Crystal record: Re2Se3Te (P-6m2)

Re2Se3Te was modelled from Mo2Se3Te (P-6m2) by replacing Mo by Re.

rev-vdW-DF2: plane-wave DFT (VASP), gave the structure
TASK: meta-GGA DFT (VASP), at the rev-vdW-DF2 geometry
r2SCAN+D3(BJ): meta-GGA DFT (GPAW), relaxed for itself
LDA: plane-wave DFT (GPAW), at the rev-vdW-DF2 geometry

Computing times, on virtual CPUs of a shared Intel Xeon server
Method | k-points | One run
rev-vdW-DF2 (VASP) | 11×11×1 | not given
LDA (GPAW) | 11×11×1 | 11 min on 2 CPUs
TASK (VASP) | 11×11×1 | not given
r2SCAN+D3(BJ) (GPAW) | 11×11×1 | 4 min on 8 CPUs
One run is the wall time to compute the 12-atom cell from scratch, at fixed geometry with those k-points, plus any analysis of its bands, orbitals and charges, which differs between methods.

A machine-learned potential finds that this structure, once disturbed, distorts and gains at least 72 meV per atom. TASK is a meta-GGA for band gaps, whose exchange depends strongly on the kinetic energy density, with LDA correlation. The density of states is a broadened average over interpolated bands, and can be 20% or more from the value at the Fermi level itself. The spins were started parallel, and another order may lie lower.

The crystal is hexagonal (P-6m2). Its primitive cell in fractional coordinates:
a, b, c = 3.414, 3.414, 25.765 Å; α, β, γ = 90°, 90°, 120°
Se 0 0 0.1802
Se 0 0 0.8198
Se 0 0 0.3034
Se 0 0 0.6966
Se 0.3333 0.6667 0.0616
Se 0.3333 0.6667 0.9384
Re 0 0 0
Re 0 0 0.5
Re 0.3333 0.6667 0.2416
Re 0.3333 0.6667 0.7584
Te 0.3333 0.6667 0.4276
Te 0.3333 0.6667 0.5724

Formation energy (eV/atom): rev-vdW-DF2 gives 0.007
Spin moment per atom (μB): rev-vdW-DF2 gives 0.11, TASK gives 0.31, r2SCAN+D3(BJ) gives 0.30, LDA gives 0.00
Volume per atom (Å³): rev-vdW-DF2 gives 21.67
Density of states within 0.4 eV of E_F (states/eV per atom): rev-vdW-DF2 gives 0.91, TASK gives 0.47, r2SCAN+D3(BJ) gives 0.53, LDA gives 0.95

It has no band gap in rev-vdW-DF2, and the states at the Fermi level are mainly Re d. The hybrid HSE06+D3(BJ) in the program VASP has no result, as it failed a test of convergence.